Relaxed structures: GdVO4

In GdVO4, every V atom was replaced by As or Nb. Each began in the structure of GdVO4, and the atoms and the lattice relaxed within its symmetry.

GdVO4 (I41/amd), spin-polarized, relaxed in SOGGA (VASP):
{"group": "I4_1/amd", "origin": 2, "cell": {"a": 7.18, "c": 6.286}, "sites": [["Gd", "4b", 0, 0.25, 0.375], ["O", "16h", 0, 0.0667, 0.7016], ["V", "4a", 0, 0.25, 0.875]]}

GdVO4 (I41/amd), spin-polarized, relaxed in PBE0 (our DFT code):
{"group": "I4_1/amd", "origin": 2, "cell": {"a": 7.22, "c": 6.325}, "sites": [["Gd", "4b", 0, 0.25, 0.375], ["O", "16h", 0, 0.069, 0.7042], ["V", "4a", 0, 0.25, 0.875]]}

GdAsO4 (I41/amd), spin-polarized, relaxed in SOGGA (VASP):
{"group": "I4_1/amd", "origin": 2, "cell": {"a": 7.141, "c": 6.346}, "sites": [["As", "4a", 0, 0.25, 0.875], ["Gd", "4b", 0, 0.25, 0.375], ["O", "16h", 0, 0.0684, 0.6996]]}

GdAsO4 (I41/amd), spin-polarized, relaxed in HSE06 (our DFT code):
{"group": "I4_1/amd", "origin": 2, "cell": {"a": 7.167, "c": 6.354}, "sites": [["As", "4a", 0, 0.25, 0.875], ["Gd", "4b", 0, 0.25, 0.375], ["O", "16h", 0, 0.0707, 0.7038]]}

GdAsO4 (I41/amd), spin-polarized, relaxed in PBE0 (our DFT code):
{"group": "I4_1/amd", "origin": 2, "cell": {"a": 7.165, "c": 6.355}, "sites": [["As", "4a", 0, 0.25, 0.875], ["Gd", "4b", 0, 0.25, 0.375], ["O", "16h", 0, 0.0707, 0.7038]]}

GdNbO4 (I41/amd), spin-polarized, relaxed in SOGGA (VASP):
{"group": "I4_1/amd", "origin": 2, "cell": {"a": 7.299, "c": 6.631}, "sites": [["Gd", "4b", 0, 0.25, 0.375], ["Nb", "4a", 0, 0.25, 0.875], ["O", "16h", 0, 0.0597, 0.6931]]}

GdNbO4 (I41/amd), spin-polarized, relaxed in HSE06 (our DFT code):
{"group": "I4_1/amd", "origin": 2, "cell": {"a": 7.341, "c": 6.693}, "sites": [["Gd", "4b", 0, 0.25, 0.375], ["Nb", "4a", 0, 0.25, 0.875], ["O", "16h", 0, 0.0612, 0.6957]]}

GdNbO4 (I41/amd), spin-polarized, relaxed in PBE0 (our DFT code):
{"group": "I4_1/amd", "origin": 2, "cell": {"a": 7.34, "c": 6.693}, "sites": [["Gd", "4b", 0, 0.25, 0.375], ["Nb", "4a", 0, 0.25, 0.875], ["O", "16h", 0, 0.0612, 0.6956]]}

GdNbO4 (I41/amd), held on the lattice of GdVO4, spin-polarized, relaxed in PBEsol (our DFT code):
{"group": "I4_1/amd", "origin": 2, "cell": {"a": 7.187, "c": 6.293}, "sites": [["Gd", "4b", 0, 0.25, 0.375], ["Nb", "4a", 0, 0.25, 0.875], ["O", "16h", 0, 0.0564, 0.6899]]}

GdNbO4 (I41/amd), held on the lattice of GdVO4, spin-polarized, relaxed in SOGGA (VASP):
{"group": "I4_1/amd", "origin": 2, "cell": {"a": 7.18, "c": 6.285}, "sites": [["Gd", "4b", 0, 0.25, 0.375], ["Nb", "4a", 0, 0.25, 0.875], ["O", "16h", 0, 0.0564, 0.6897]]}

GdNbO4 (I41/amd), held on the lattice of GdVO4, spin-polarized, relaxed in r2SCAN (our DFT code):
{"group": "I4_1/amd", "origin": 2, "cell": {"a": 7.214, "c": 6.341}, "sites": [["Gd", "4b", 0, 0.25, 0.375], ["Nb", "4a", 0, 0.25, 0.875], ["O", "16h", 0, 0.0571, 0.691]]}

GdNbO4 (I41/amd), held on the lattice of GdVO4, spin-polarized, relaxed in HSE06 (our DFT code):
{"group": "I4_1/amd", "origin": 2, "cell": {"a": 7.222, "c": 6.325}, "sites": [["Gd", "4b", 0, 0.25, 0.375], ["Nb", "4a", 0, 0.25, 0.875], ["O", "16h", 0, 0.058, 0.6918]]}

GdNbO4 (I41/amd), held on the lattice of GdVO4, spin-polarized, relaxed in PBE0 (our DFT code):
{"group": "I4_1/amd", "origin": 2, "cell": {"a": 7.22, "c": 6.325}, "sites": [["Gd", "4b", 0, 0.25, 0.375], ["Nb", "4a", 0, 0.25, 0.875], ["O", "16h", 0, 0.058, 0.6917]]}
